Magnetic moments of Mn3Ni9Ge4 (P4/mmm)

The starting structure is that of Mn3Ni9Ga4 (P4/mmm), with Ga replaced by Ge.

VASP relaxed the atoms and the lattice in PBE, with PBE PAW potentials (Mn_pv, Ni_pv, Ge_d), a 520 eV cutoff, Gaussian smearing of 0.1 eV and 5×5×4 k-points along the computed cell's own vectors. The spins are collinear and spin–orbit coupling is left out, so no moment has an orbital part. An atom's moment is the part within a sphere round it, so the atoms' moments needn't add up to the cell's. In a test, such moments on V to Ni lay typically 0.2 to 0.4 μB from measured ordered moments. In a test, a search of spin orders like the one below ended with antiparallel spins for three in four known antiferromagnets, and with parallel ones for seven in eight ferromagnets.

Computing times, on virtual CPUs of a shared Intel Xeon server
Method | k-points | Work | Runs | Total CPU time
PBE (VASP) | 5×5×4 | 1 cell of 16 atoms, relaxed | 5 | 2.7 h
A total includes any relaxation, mostly from another method's geometry, and further runs for band edges, spin states, other properties or references, whose cells and meshes can differ.

The PBE formation energy is against the pure elements, each relaxed by the same method, and has no fitted corrections. In a test on known compounds, such values lay typically 0.05 eV per atom from measured enthalpies, and over 0.18 in one case of ten. It doesn't show whether the crystal is stable against other compounds.

The crystal is tetragonal (P4/mmm). Its 16-atom cell in JSON:
{"lattice_angstrom": [[5.2932, 0.0, 0.0], [0.0, 5.2932, 0.0], [0.0, 0.0, 6.8085]], "species": ["Mn", "Mn", "Mn", "Ni", "Ni", "Ni", "Ni", "Ni", "Ni", "Ni", "Ni", "Ni", "Ge", "Ge", "Ge", "Ge"], "fractional": [[0.5, 0.0, 0.0], [0.0, 0.0, 0.5], [0.0, 0.5, 0.0], [0.2509, 0.2509, 0.2511], [0.2509, 0.7491, 0.7489], [0.7491, 0.2509, 0.7489], [0.7491, 0.7491, 0.2511], [0.2509, 0.2509, 0.7489], [0.2509, 0.7491, 0.2511], [0.7491, 0.2509, 0.2511], [0.7491, 0.7491, 0.7489], [0.5, 0.5, 0.5], [0.0, 0.0, 0.0], [0.0, 0.5, 0.5], [0.5, 0.0, 0.5], [0.5, 0.5, 0.0]]}

Spin moments in μB, in the same order of atoms:
PBE: 3.29 3.16 3.29 0.30 0.30 0.30 0.30 0.30 0.30 0.30 0.30 0.11 −0.05 −0.04 −0.04 −0.07

Net spin moment of the 16-atom cell: PBE gives 12.14 μB
Formation energy: PBE gives −0.206 eV/atom
Volume: PBE gives 11.92 Å³ per atom

In PBE the state given has parallel spins, and no gap or one of under 0.1 eV. Its spins started with sizes of 4 μB on Mn and 1.5 μB on Ni. The crystal was first relaxed from a start with parallel spins, and two other patterns of signs were then tried at that geometry. The first state is the one given. The nearest other had antiparallel spins that don't cancel, with a net moment of 4.00 μB for this cell, and lay 60 meV per atom of Mn above it. An order that wasn't tried may lie lower. The relaxation kept the symmetry of the atoms and their starting spins. Any distortions of under 0.02 Å were then averaged out.